Relaxed structures: V5W4Ru

Films of V5W4Ru were cut with (110) or (101) faces. Each has the bulk's composition, and bare surfaces. Indices refer to the conventional cell of the ordered crystal (P4/mmm). On the cubic axes of the simpler crystal in which Ru and W aren't told apart, (110) is of the type {110} and (101) is of the type {510}. The in-plane lattice was held at the bulk's, and all atoms relaxed.

V5W4Ru (P4/mmm), relaxed in PBEsol:
{"group": "P4/mmm", "cell": {"a": 3.03, "c": 15.21}, "sites": [["Ru", "1d", 0.5, 0.5, 0.5], ["V", "1a", 0, 0, 0], ["V", "2g", 0, 0, 0.2022], ["V", "2g", 0, 0, 0.4016], ["W", "2h", 0.5, 0.5, 0.1006], ["W", "2h", 0.5, 0.5, 0.3022]]}

V5W4Ru (P4/mmm), relaxed in r2SCAN+D3(BJ)-ATM:
{"group": "P4/mmm", "cell": {"a": 3.039, "c": 15.279}, "sites": [["Ru", "1d", 0.5, 0.5, 0.5], ["V", "1a", 0, 0, 0], ["V", "2g", 0, 0, 0.2022], ["V", "2g", 0, 0, 0.402], ["W", "2h", 0.5, 0.5, 0.1007], ["W", "2h", 0.5, 0.5, 0.3023]]}

The (110) surface of V5W4Ru (P4/mmm), 8.6 Å film, relaxed in r2SCAN:
40
Lattice="15.3197 0 0 0 4.3072 0 0 0 19.4282" pbc="T T F"
W 1.526 0 6.492
W 4.585 0 6.522
W 10.735 0 6.522
W 13.794 0 6.492
V 0 2.154 6.521
V 3.083 2.154 6.531
V 12.237 2.154 6.531
V 6.141 2.154 6.576
V 9.179 2.154 6.576
Ru 7.66 0 6.708
V 0 0 8.621
V 3.088 0 8.617
V 6.148 0 8.625
V 9.172 0 8.625
V 12.232 0 8.617
W 1.538 2.154 8.624
W 4.622 2.154 8.631
W 10.698 2.154 8.631
W 13.782 2.154 8.624
Ru 7.66 2.154 8.7
Ru 7.66 0 10.728
W 1.538 0 10.804
W 4.622 0 10.797
W 10.698 0 10.797
W 13.782 0 10.804
V 0 2.154 10.807
V 3.088 2.154 10.812
V 6.148 2.154 10.803
V 9.172 2.154 10.803
V 12.232 2.154 10.812
Ru 7.66 2.154 12.72
V 0 0 12.908
V 3.083 0 12.897
V 6.141 0 12.852
V 9.179 0 12.852
V 12.237 0 12.897
W 1.526 2.154 12.936
W 4.585 2.154 12.907
W 10.735 2.154 12.907
W 13.794 2.154 12.936

The (110) surface of V5W4Ru (P4/mmm), 8.6 Å film, relaxed in PBEsol:
40
Lattice="15.2097 0 0 0 4.2855 0 0 0 19.4282" pbc="T T F"
W 1.514 0 6.507
W 4.554 0 6.533
W 10.655 0 6.533
W 13.696 0 6.507
V 0 2.143 6.541
V 3.063 2.143 6.554
V 6.101 2.143 6.593
V 9.108 2.143 6.593
V 12.146 2.143 6.554
Ru 7.605 0 6.727
V 0 0 8.625
V 3.064 0 8.622
V 6.096 0 8.631
V 9.114 0 8.631
V 12.145 0 8.622
W 1.526 2.143 8.632
W 4.586 2.143 8.639
W 10.624 2.143 8.639
W 13.684 2.143 8.632
Ru 7.605 2.143 8.709
Ru 7.605 0 10.719
W 1.526 0 10.796
W 4.586 0 10.789
W 10.624 0 10.789
W 13.684 0 10.796
V 0 2.143 10.803
V 3.064 2.143 10.806
V 6.096 2.143 10.797
V 9.114 2.143 10.797
V 12.145 2.143 10.806
Ru 7.605 2.143 12.701
V 6.101 0 12.835
V 9.108 0 12.835
V 0 0 12.887
V 3.063 0 12.874
V 12.146 0 12.874
W 1.514 2.143 12.922
W 4.554 2.143 12.895
W 10.655 2.143 12.895
W 13.696 2.143 12.922

The (110) surface of V5W4Ru (P4/mmm), 8.6 Å film, relaxed in r2SCAN+D3(BJ)-ATM:
40
Lattice="15.2806 0 0 0 4.2969 0 0 0 19.4282" pbc="T T F"
W 1.522 0 6.495
W 4.575 0 6.524
W 10.706 0 6.524
W 13.759 0 6.495
V 0 2.148 6.525
V 3.075 2.148 6.535
V 12.205 2.148 6.535
V 6.127 2.148 6.579
V 9.153 2.148 6.579
Ru 7.64 0 6.711
V 0 0 8.624
V 3.079 0 8.619
V 6.131 0 8.629
V 9.15 0 8.629
V 12.202 0 8.619
W 1.533 2.148 8.627
W 4.609 2.148 8.634
W 10.671 2.148 8.634
W 13.747 2.148 8.627
Ru 7.64 2.148 8.702
Ru 7.64 0 10.726
W 1.533 0 10.802
W 4.609 0 10.795
W 10.671 0 10.795
W 13.747 0 10.802
V 0 2.148 10.804
V 3.079 2.148 10.809
V 6.131 2.148 10.799
V 9.15 2.148 10.799
V 12.202 2.148 10.809
Ru 7.64 2.148 12.717
V 6.127 0 12.849
V 9.153 0 12.849
V 0 0 12.903
V 3.075 0 12.893
V 12.205 0 12.893
W 1.522 2.148 12.934
W 4.575 2.148 12.904
W 10.706 2.148 12.904
W 13.759 2.148 12.934

The (101) surface of V5W4Ru (P4/mmm), 8.9 Å film, relaxed in r2SCAN:
30
Lattice="15.6195 0 0 0 3.0457 0 0 0 21.331" pbc="T T F"
V 8.761 0 6.674
W 1.563 1.523 6.699
V 12.094 0 7.155
W 4.114 1.523 7.173
V 15.227 0 7.645
Ru 7.243 1.523 7.729
W 10.212 1.523 8.158
V 2.461 0 8.471
W 13.287 1.523 8.75
V 5.413 0 8.87
V 8.367 0 9.447
W 0.623 1.523 9.537
V 11.405 0 9.952
W 3.669 1.523 10.176
V 14.427 0 10.665
Ru 6.617 1.523 10.665
W 9.566 1.523 11.155
V 1.829 0 11.379
W 12.611 1.523 11.794
V 4.867 0 11.884
V 7.821 0 12.461
W 15.567 1.523 12.581
V 10.774 0 12.86
W 3.022 1.523 13.173
Ru 5.991 1.523 13.602
V 13.627 0 13.686
V 1.141 0 14.176
W 9.12 1.523 14.158
W 11.671 1.523 14.632
V 4.473 0 14.657

The (101) surface of V5W4Ru (P4/mmm), 8.9 Å film, relaxed in PBEsol:
30
Lattice="15.5086 0 0 0 3.0303 0 0 0 21.331" pbc="T T F"
V 8.692 0 6.687
W 1.535 1.515 6.728
V 11.997 0 7.167
W 4.117 1.515 7.206
V 15.119 0 7.661
Ru 7.166 1.515 7.738
W 10.136 1.515 8.164
V 2.444 0 8.492
W 13.193 1.515 8.762
V 5.376 0 8.895
V 8.311 0 9.441
W 0.62 1.515 9.546
V 11.325 0 9.945
W 3.639 1.515 10.186
V 14.324 0 10.665
Ru 6.57 1.515 10.665
W 9.501 1.515 11.145
V 1.815 0 11.386
W 12.52 1.515 11.785
V 4.829 0 11.89
V 7.765 0 12.436
W 15.456 1.515 12.569
V 10.696 0 12.839
W 3.005 1.515 13.167
Ru 5.975 1.515 13.593
V 13.53 0 13.669
W 9.024 1.515 14.125
V 1.143 0 14.164
V 4.448 0 14.644
W 11.606 1.515 14.603

The (101) surface of V5W4Ru (P4/mmm), 8.9 Å film, relaxed in r2SCAN+D3(BJ)-ATM:
30
Lattice="15.5797 0 0 0 3.0384 0 0 0 21.331" pbc="T T F"
V 8.734 0 6.676
W 1.557 1.519 6.704
V 12.06 0 7.157
W 4.111 1.519 7.176
V 15.183 0 7.651
Ru 7.214 1.519 7.733
W 10.183 1.519 8.161
V 2.455 0 8.475
W 13.252 1.519 8.754
V 5.4 0 8.879
V 8.345 0 9.446
W 0.622 1.519 9.54
V 11.375 0 9.953
W 3.659 1.519 10.178
V 14.39 0 10.665
Ru 6.6 1.519 10.665
W 9.542 1.519 11.153
V 1.825 0 11.378
W 12.579 1.519 11.791
V 4.856 0 11.885
V 7.801 0 12.452
W 15.528 1.519 12.577
V 10.745 0 12.856
W 3.017 1.519 13.17
Ru 5.986 1.519 13.598
V 13.597 0 13.68
V 1.14 0 14.174
W 9.09 1.519 14.155
W 11.643 1.519 14.627
V 4.466 0 14.655
